Relaxed structures: Zr3CoGe2

Films of Zr3CoGe2 with (100) faces were cut to different thicknesses. Each has the bulk's composition, and bare surfaces. Indices refer to the conventional cell of the ordered crystal (Pnma). The in-plane lattice was held at the bulk's, and all atoms relaxed.

The (100) surface of Zr3CoGe2 (Pnma), 5.3 Å film, relaxed in r2SCAN:
12
Lattice="3.8933 0 0 0 10.5418 0 0 0 17.9738" pbc="T T F"
Ge 0.973 8.461 6.358
Zr 2.92 6.737 7.146
Zr 0.973 0.5 7.547
Co 2.92 9.353 7.474
Ge 0.973 5.301 8.453
Zr 2.92 3.088 8.781
Zr 0.973 8.359 9.192
Ge 2.92 0.03 9.521
Zr 2.92 5.771 10.427
Co 0.973 4.083 10.5
Zr 0.973 1.466 10.827
Ge 2.92 3.19 11.615

The (100) surface of Zr3CoGe2 (Pnma), 5.3 Å film, relaxed in PBEsol:
12
Lattice="3.8777 0 0 0 10.3688 0 0 0 17.9738" pbc="T T F"
Ge 0.969 8.34 6.365
Zr 2.908 6.623 7.136
Co 2.908 9.213 7.477
Zr 0.969 0.521 7.621
Ge 0.969 5.181 8.413
Zr 2.908 3.014 8.791
Zr 0.969 8.198 9.183
Ge 2.908 10.365 9.561
Zr 2.908 5.706 10.353
Co 0.969 4.029 10.497
Zr 0.969 1.439 10.838
Ge 2.908 3.156 11.608

The (100) surface of Zr3CoGe2 (Pnma), 10.6 Å film, relaxed in r2SCAN:
24
Lattice="3.8933 0 0 0 10.5418 0 0 0 23.2971" pbc="T T F"
Ge 0.973 8.776 6.471
Zr 2.92 7.004 7.114
Co 2.92 9.635 7.472
Zr 0.973 0.732 7.758
Ge 0.973 5.507 8.374
Zr 2.92 3.252 8.57
Zr 0.973 8.527 9.354
Ge 2.92 0.045 9.671
Co 0.973 3.72 10.017
Zr 2.92 5.917 10.405
Zr 0.973 1.347 11.13
Ge 2.92 3.313 11.413
Ge 0.973 7.229 11.884
Zr 2.92 9.195 12.167
Zr 0.973 4.625 12.893
Co 2.92 6.822 13.28
Ge 0.973 10.497 13.626
Zr 2.92 2.015 13.943
Zr 0.973 7.29 14.727
Ge 2.92 5.034 14.924
Zr 2.92 9.81 15.539
Co 0.973 0.906 15.825
Zr 0.973 3.537 16.183
Ge 2.92 1.766 16.826

The (100) surface of Zr3CoGe2 (Pnma), 10.6 Å film, relaxed in PBEsol:
24
Lattice="3.8777 0 0 0 10.3688 0 0 0 23.2971" pbc="T T F"
Ge 0.969 8.65 6.486
Zr 2.908 6.895 7.142
Co 2.908 9.5 7.485
Zr 0.969 0.765 7.791
Ge 0.969 5.427 8.398
Zr 2.908 3.181 8.608
Zr 0.969 8.409 9.357
Ge 2.908 0.077 9.672
Co 0.969 3.674 10.052
Zr 2.908 5.827 10.407
Zr 0.969 1.309 11.153
Ge 2.908 3.246 11.432
Ge 0.969 7.123 11.865
Zr 2.908 9.06 12.144
Zr 0.969 4.542 12.891
Co 2.908 6.695 13.246
Ge 0.969 10.292 13.625
Zr 2.908 1.96 13.941
Zr 0.969 7.188 14.689
Ge 2.908 4.941 14.899
Zr 2.908 9.604 15.506
Co 0.969 0.869 15.812
Zr 0.969 3.474 16.155
Ge 2.908 1.719 16.811

The (100) surface of Zr3CoGe2 (Pnma), 16.0 Å film, relaxed in r2SCAN:
36
Lattice="3.8933 0 0 0 10.5418 0 0 0 28.6205" pbc="T T F"
Ge 0.973 8.694 6.439
Zr 2.92 6.916 7.096
Co 2.92 9.555 7.457
Zr 0.973 0.649 7.739
Ge 0.973 5.409 8.344
Zr 2.92 3.172 8.57
Zr 0.973 8.447 9.311
Ge 2.92 10.489 9.665
Co 0.973 3.651 10.026
Zr 2.92 5.85 10.378
Zr 0.973 1.256 11.108
Ge 2.92 3.229 11.408
Ge 0.973 7.176 11.83
Zr 2.92 9.13 12.183
Zr 0.973 4.556 12.91
Co 2.92 6.683 13.103
Ge 0.973 10.403 13.691
Zr 2.92 1.968 13.917
Zr 0.973 7.238 14.704
Ge 2.92 5.132 14.929
Co 0.973 1.412 15.518
Zr 2.92 9.827 15.711
Zr 0.973 3.859 16.437
Ge 2.92 1.905 16.79
Ge 0.973 8.5 17.212
Zr 2.92 6.527 17.513
Zr 0.973 0.579 18.243
Co 2.92 8.922 18.594
Ge 0.973 5.218 18.955
Zr 2.92 3.176 19.309
Zr 0.973 8.443 20.05
Ge 2.92 0.138 20.277
Zr 2.92 5.92 20.882
Co 0.973 4.284 21.163
Zr 0.973 1.645 21.525
Ge 2.92 3.423 22.181

The (100) surface of Zr3CoGe2 (Pnma), 16.0 Å film, relaxed in PBEsol:
36
Lattice="3.8777 0 0 0 10.3688 0 0 0 28.6205" pbc="T T F"
Ge 0.969 8.569 6.478
Zr 2.908 6.807 7.143
Co 2.908 9.421 7.487
Zr 0.969 0.682 7.793
Ge 0.969 5.329 8.386
Zr 2.908 3.097 8.619
Zr 0.969 8.326 9.341
Ge 2.908 10.342 9.685
Co 0.969 3.602 10.072
Zr 2.908 5.757 10.395
Zr 0.969 1.211 11.151
Ge 2.908 3.159 11.432
Ge 0.969 7.058 11.836
Zr 2.908 8.986 12.179
Zr 0.969 4.455 12.922
Co 2.908 6.554 13.1
Ge 0.969 10.197 13.704
Zr 2.908 1.921 13.925
Zr 0.969 7.105 14.695
Ge 2.908 5.013 14.917
Co 0.969 1.369 15.521
Zr 2.908 9.639 15.698
Zr 0.969 3.802 16.442
Ge 2.908 1.873 16.784
Ge 0.969 8.344 17.188
Zr 2.908 6.396 17.469
Zr 0.969 0.573 18.225
Co 2.908 8.786 18.549
Ge 0.969 5.158 18.935
Zr 2.908 3.142 19.279
Zr 0.969 8.282 20.002
Ge 2.908 0.144 20.235
Zr 2.908 5.867 20.827
Co 0.969 4.236 21.134
Zr 0.969 1.623 21.477
Ge 2.908 3.384 22.143
